Relaxed structures: Sc2FeSiSn

One point defect at a time was put into Sc2FeSiSn: Fe-on-Si antisite; Sn-on-Fe antisite; Si interstitial. The perfect cell has 30 atoms. Its lattice was held, and the atoms relaxed.

Sc2FeSiSn (C2/m), relaxed in PBEsol:
{"group": "C2/m", "cell": {"a": 10.119, "b": 4.02, "c": 9.931, "beta": 118.69}, "sites": [["Fe", "4i", 0.2362, 0.5, 0.3847], ["Sc", "4i", 0.0005, 0, 0.3469], ["Sc", "4i", 0.1872, 0, 0.1294], ["Si", "4i", 0.1487, 0.5, 0.5623], ["Sn", "4i", 0.0247, 0.5, 0.8692]]}

A neutral Fe-on-Si antisite in Sc2FeSiSn (C2/m), 30-atom cell, spin-polarized, relaxed in PBEsol:
30
Lattice="5.0595 6.0304 -0.0079 -5.0595 6.0304 0.0079 -4.7538 0 8.7196" pbc="T T T"
Sn -0.888 2.002 1.113
Sc 1.273 4.009 1.118
Sn -0.869 6.03 1.133
Sc 1.273 8.052 1.118
Sn -0.888 10.059 1.113
Sc -3.776 6.03 1.268
Sc -1.624 4.017 3.02
Sc 3.399 6.03 3.024
Sc -1.624 8.044 3.02
Fe 0.582 6.03 3.347
Fe -4.504 4.078 3.352
Fe -4.504 7.983 3.352
Si -3.597 2.024 3.815
Fe -3.479 6.03 3.833
Si -3.597 10.037 3.815
Si -1.241 6.03 4.825
Si -1.179 2.026 4.919
Si -1.179 10.035 4.919
Fe -5.266 6.03 5.346
Fe -0.256 4.039 5.373
Fe -0.256 8.022 5.373
Sc -3.127 4.025 5.685
Sc 1.926 6.03 5.68
Sc -3.127 8.036 5.685
Sc -0.965 6.03 7.529
Sn -3.871 2.002 7.592
Sc -6.034 3.996 7.607
Sn -3.886 6.03 7.604
Sc -6.034 8.065 7.607
Sn -3.871 10.059 7.592

A neutral Sn-on-Fe antisite in Sc2FeSiSn (C2/m), 30-atom cell, relaxed in PBEsol:
30
Lattice="5.0595 6.0304 -0.0079 -5.0595 6.0304 0.0079 -4.7538 0 8.7196" pbc="T T T"
Sc -3.752 6.03 1.026
Sc 1.287 3.952 1.117
Sn -0.875 6.03 1.093
Sc 1.287 8.109 1.117
Sn -0.851 1.977 1.167
Sn -0.851 10.084 1.167
Sc 3.206 6.03 2.912
Sc -1.6 4.048 2.963
Sc -1.6 8.013 2.963
Fe 0.528 6.03 3.349
Fe -4.564 4.095 3.458
Fe -4.564 7.966 3.458
Si -3.353 6.03 3.617
Si -3.643 2.063 3.793
Si -3.643 9.997 3.793
Si -1.382 2.162 4.822
Si -1.382 9.899 4.822
Si -1.157 6.03 4.936
Fe -0.249 3.998 5.369
Fe -0.249 8.063 5.369
Sn -5.288 6.03 5.47
Sc -3.041 4.051 5.735
Sc 1.797 6.03 5.666
Sc -3.041 8.01 5.735
Sn -3.832 2.018 7.571
Sc -6.018 3.941 7.642
Sc -0.882 6.03 7.607
Sc -6.018 8.12 7.642
Sn -3.832 10.043 7.571
Sn -3.624 6.03 7.831

A neutral Si interstitial in Sc2FeSiSn (C2/m), 30-atom cell, relaxed in PBEsol:
31
Lattice="5.0595 6.0304 -0.0079 -5.0595 6.0304 0.0079 -4.7538 0 8.7196" pbc="T T T"
Sc 1.262 4.02 1.077
Sc -3.792 6.436 1.078
Sc 1.267 7.635 1.07
Sn -0.894 10.051 1.11
Sn -0.984 2.082 1.15
Sn -0.984 5.959 1.15
Si -3.14 4.02 1.337
Sc -6.652 6.041 3.025
Sc -1.593 8.03 3.017
Sc -1.386 4.02 3.205
Fe -4.403 4.02 3.257
Fe 0.586 6.037 3.334
Fe -4.474 8.034 3.342
Si -3.507 1.999 3.794
Si -3.507 6.041 3.794
Si -3.527 10.051 3.787
Si -1.111 10.051 4.879
Si -1.124 1.98 4.952
Si -1.124 6.061 4.952
Fe -0.194 4.02 5.33
Fe -5.254 6.013 5.286
Fe -0.195 8.058 5.278
Sc -3.086 4.02 5.644
Sc -8.147 6.027 5.695
Sc -3.087 8.044 5.687
Sn -3.916 2.07 7.486
Sn -3.916 5.97 7.486
Sn -3.933 10.051 7.546
Sc -6.131 4.02 7.629
Sc -0.997 6.06 7.638
Sc -6.056 8.01 7.646
